Relaxed structures: TaVB3

Films of TaVB3 with (001) faces were cut to different thicknesses. Each has the bulk's composition, and bare surfaces. Indices refer to the conventional cell of the ordered crystal (Cmcm). The in-plane lattice was held at the bulk's, and all atoms relaxed.

TaVB3 (Cmcm), relaxed in PBEsol:
{"group": "Cmcm", "cell": {"a": 3.175, "b": 18.67, "c": 3.039}, "sites": [["B", "4c", 0, 0.3269, 0.75], ["B", "4c", 0, 0.3778, 0.25], ["B", "4c", 0, 0.4759, 0.25], ["Ta", "4c", 0, 0.0727, 0.25], ["V", "4c", 0, 0.2052, 0.75]]}

The (001) surface of TaVB3 (Cmcm), 4.6 Å film, relaxed in r2SCAN:
15
Lattice="9.4923 -0.0051 0 -0.5351 3.1471 0 0 0 16.04" pbc="T T F"
B 0.168 1.648 6.46
B 1.958 1.952 6.514
Ta 7.625 2.916 6.515
V 3.775 0.642 6.62
B 6.085 1.035 6.56
Ta 1.336 0.227 8.02
B 7.023 1.194 8.02
B 8.781 1.493 8.02
B 2.88 2.109 8.02
V 5.138 2.493 8.02
V 3.775 0.642 9.42
B 6.085 1.035 9.48
B 1.958 1.952 9.527
Ta 7.625 2.916 9.525
B 0.168 1.648 9.581

The (001) surface of TaVB3 (Cmcm), 4.6 Å film, relaxed in PBEsol:
15
Lattice="9.4691 -0.0001 0 -0.5322 3.1298 0 0 0 16.04" pbc="T T F"
B 0.168 1.639 6.467
B 1.952 1.942 6.519
Ta 7.606 2.903 6.52
V 3.772 0.641 6.632
B 6.072 1.032 6.568
Ta 1.331 0.226 8.02
B 7.009 1.192 8.02
B 8.76 1.489 8.02
B 2.876 2.099 8.02
V 5.122 2.481 8.02
V 3.772 0.641 9.408
B 6.072 1.032 9.472
B 1.952 1.942 9.521
Ta 7.606 2.903 9.52
B 0.168 1.639 9.573

The (001) surface of TaVB3 (Cmcm), 6.1 Å film, relaxed in r2SCAN:
20
Lattice="9.4923 -0.0051 0 -0.5351 3.1471 0 0 0 17.5601" pbc="T T F"
B 0.171 1.648 6.438
B 1.959 1.952 6.47
Ta 7.609 2.913 6.526
V 3.785 0.644 6.62
B 6.073 1.033 6.582
Ta 1.337 0.227 7.946
B 7.015 1.193 8.036
B 8.792 1.495 8
B 2.884 2.109 8.002
V 5.15 2.495 8.014
V 3.807 0.647 9.546
B 1.943 1.949 9.524
B 6.074 1.033 9.558
B 0.166 1.647 9.56
Ta 7.62 2.915 9.614
V 5.172 2.498 10.94
Ta 1.348 0.229 11.034
B 2.884 2.109 10.978
B 6.998 1.19 11.09
B 8.786 1.494 11.122

The (001) surface of TaVB3 (Cmcm), 6.1 Å film, relaxed in PBEsol:
20
Lattice="9.4691 -0.0001 0 -0.5322 3.1298 0 0 0 17.5601" pbc="T T F"
B 0.169 1.639 6.447
B 1.953 1.942 6.477
Ta 7.587 2.9 6.532
V 3.778 0.642 6.63
B 6.06 1.03 6.594
Ta 1.33 0.226 7.953
B 6.997 1.19 8.041
B 8.77 1.491 8.002
B 2.88 2.1 7.998
V 5.14 2.484 8.023
V 3.797 0.646 9.537
B 1.94 1.94 9.519
B 6.057 1.03 9.562
B 0.167 1.639 9.558
Ta 7.607 2.903 9.607
V 5.159 2.487 10.93
Ta 1.35 0.23 11.028
B 2.877 2.099 10.966
B 6.984 1.188 11.083
B 8.768 1.491 11.113

The (001) surface of TaVB3 (Cmcm), 7.6 Å film, relaxed in r2SCAN:
25
Lattice="9.4923 -0.0051 0 -0.5351 3.1471 0 0 0 19.0801" pbc="T T F"
B 0.175 1.649 6.443
B 1.97 1.954 6.484
Ta 7.609 2.913 6.515
V 3.787 0.644 6.649
B 6.065 1.031 6.568
Ta 1.343 0.228 7.947
B 7.003 1.191 8.013
B 8.783 1.493 7.982
B 2.892 2.111 8.025
V 5.156 2.496 8.022
V 3.785 0.644 9.54
B 6.075 1.033 9.54
B 0.163 1.647 9.54
B 1.947 1.95 9.54
Ta 7.632 2.917 9.54
Ta 1.343 0.228 11.133
B 7.003 1.191 11.067
B 8.783 1.493 11.098
B 2.892 2.111 11.055
V 5.156 2.496 11.058
V 3.787 0.644 12.431
B 6.065 1.031 12.512
B 0.175 1.649 12.637
B 1.97 1.954 12.596
Ta 7.609 2.913 12.565

The (001) surface of TaVB3 (Cmcm), 7.6 Å film, relaxed in PBEsol:
25
Lattice="9.4691 -0.0001 0 -0.5322 3.1298 0 0 0 19.0801" pbc="T T F"
B 0.175 1.64 6.454
B 1.963 1.944 6.495
Ta 7.589 2.9 6.522
B 6.052 1.029 6.58
V 3.782 0.643 6.662
Ta 1.337 0.227 7.956
B 6.986 1.188 8.019
B 8.762 1.49 7.985
B 2.89 2.102 8.025
V 5.143 2.485 8.028
V 3.778 0.642 9.54
B 6.057 1.03 9.54
B 0.165 1.638 9.54
B 1.946 1.941 9.54
Ta 7.614 2.905 9.54
Ta 1.337 0.227 11.124
B 6.986 1.188 11.061
B 8.762 1.49 11.095
B 2.89 2.102 11.055
V 5.143 2.485 11.052
V 3.782 0.643 12.418
B 6.052 1.029 12.5
B 0.175 1.64 12.627
B 1.963 1.944 12.585
Ta 7.589 2.9 12.558

The (001) surface of TaVB3 (Cmcm), 9.1 Å film, relaxed in r2SCAN:
30
Lattice="9.4923 -0.0051 0 -0.5351 3.1471 0 0 0 20.6001" pbc="T T F"
B 0.176 1.649 6.436
B 1.963 1.953 6.478
Ta 7.602 2.912 6.527
V 3.788 0.644 6.648
B 6.07 1.032 6.575
Ta 1.341 0.228 7.932
B 6.997 1.19 8.023
B 8.784 1.493 7.981
B 2.896 2.111 8.017
V 5.154 2.495 8.018
B 0.17 1.648 9.523
B 1.959 1.952 9.521
Ta 7.622 2.915 9.549
V 3.79 0.644 9.556
B 6.063 1.031 9.552
B 2.894 2.111 11.048
V 5.167 2.498 11.044
Ta 1.335 0.227 11.051
B 6.999 1.19 11.079
B 8.787 1.494 11.077
V 3.803 0.647 12.582
B 6.061 1.031 12.583
B 0.174 1.649 12.619
B 1.96 1.952 12.577
Ta 7.616 2.914 12.668
B 2.887 2.11 14.026
V 5.17 2.498 13.952
Ta 1.355 0.23 14.073
B 6.994 1.189 14.122
B 8.781 1.493 14.164

The (001) surface of TaVB3 (Cmcm), 9.1 Å film, relaxed in PBEsol:
30
Lattice="9.4691 -0.0001 0 -0.5322 3.1298 0 0 0 20.6001" pbc="T T F"
B 0.173 1.64 6.447
B 1.956 1.943 6.49
Ta 7.58 2.899 6.537
B 6.053 1.029 6.591
V 3.78 0.643 6.66
Ta 1.334 0.227 7.942
B 6.978 1.186 8.033
B 8.76 1.489 7.986
B 2.892 2.102 8.018
V 5.141 2.484 8.031
B 0.171 1.639 9.524
B 1.956 1.943 9.522
V 3.78 0.643 9.554
B 6.044 1.028 9.557
Ta 7.605 2.903 9.551
Ta 1.332 0.227 11.049
B 2.893 2.102 11.043
V 5.157 2.487 11.047
B 6.981 1.187 11.078
B 8.766 1.491 11.076
V 3.796 0.645 12.569
B 6.045 1.028 12.582
B 0.177 1.64 12.614
B 1.959 1.943 12.567
Ta 7.603 2.903 12.658
V 5.157 2.487 13.94
B 2.884 2.1 14.009
Ta 1.357 0.231 14.063
B 6.981 1.187 14.11
B 8.764 1.49 14.153
